Crystal record: SiSbTe2S (P1)

This crystal was modelled from SiSbTe3 (R-3) by replacing 33.3% of the Te by S in an ordered pattern.

We optimised the atoms and lattice with plane-wave rev-vdW-DF2 in VASP. We then ran the hybrid HSE06+D3(BJ) (VASP) on the result. For comparison we relaxed it with r2SCAN+D3(BJ) (VASP).

Computing times, on virtual CPUs of a shared Intel Xeon server
Method | k-points | One run
rev-vdW-DF2 (VASP) | 4×4×4 | 3 min on 6 CPUs
r2SCAN+D3(BJ) (VASP) | 4×4×4 | 5.3 min on 2 CPUs
HSEsol (VASP) | 2×2×2 | 3.1 min on 2 CPUs
HSE06+D3(BJ) (VASP) | 2×2×2 | 4.2 min on 2 CPUs
One run is the wall time to compute the 10-atom cell from scratch, at fixed geometry with those k-points, plus any analysis of its bands, orbitals and charges, which differs between methods.

Spin-orbit coupling is left out of the properties listed below, though the crystal holds Sb and Te. The formation energy's elemental references include the S8 molecule. Optical values are for the mean permittivity over polarisations, from direct transitions, broadened by 0.1 eV or more, and lack excitons, local fields and phonons. They have a k-mesh of their own (6×6×6), which can leave them a few per cent off. For HSE06+D3(BJ) they come from its own bands, often on a coarser mesh. The onset of absorption is not the band gap. In tests on known crystals, it was typically 23% too low in PBEsol and 8% too low in r2SCAN, but 9% too high with the hybrid HSE06.

The crystal is triclinic, P1 (No. 1), with a = 6.909 Å, b = 6.957 Å, c = 8.022 Å, α = 65.2°, β = 66.5°, γ = 60.4°. Its sites are Si (0.427, 0.451, 0.661), (0.552, 0.533, 0.335); Sb (0.170, 0.171, 0.503), (0.834, 0.836, 0.500); S (0.575, 0.255, 0.264), (0.099, 0.434, 0.734); Te (0.414, 0.729, 0.796), (0.254, 0.935, 0.215), (0.745, 0.073, 0.785), (0.929, 0.584, 0.208).

Its rev-vdW-DF2 energy of mixing from SiSbTe3 and SiSbS3 in the R-3 structure is +16 meV/atom.

Band gap (eV): rev-vdW-DF2 gives 0.53, HSE06+D3(BJ) gives 1.02, r2SCAN+D3(BJ) gives 0.87
Formation energy (eV/atom): rev-vdW-DF2 gives −0.219, r2SCAN+D3(BJ) gives −0.242
Volume per atom (Å³): rev-vdW-DF2 gives 29.52, r2SCAN+D3(BJ) gives 29.64
Onset of strong absorption (10 per μm), in eV: rev-vdW-DF2 gives 1.38, HSE06+D3(BJ) gives 1.81, r2SCAN+D3(BJ) gives 1.56

In rev-vdW-DF2 the gap is direct; the valence edge is mainly Te p and S p.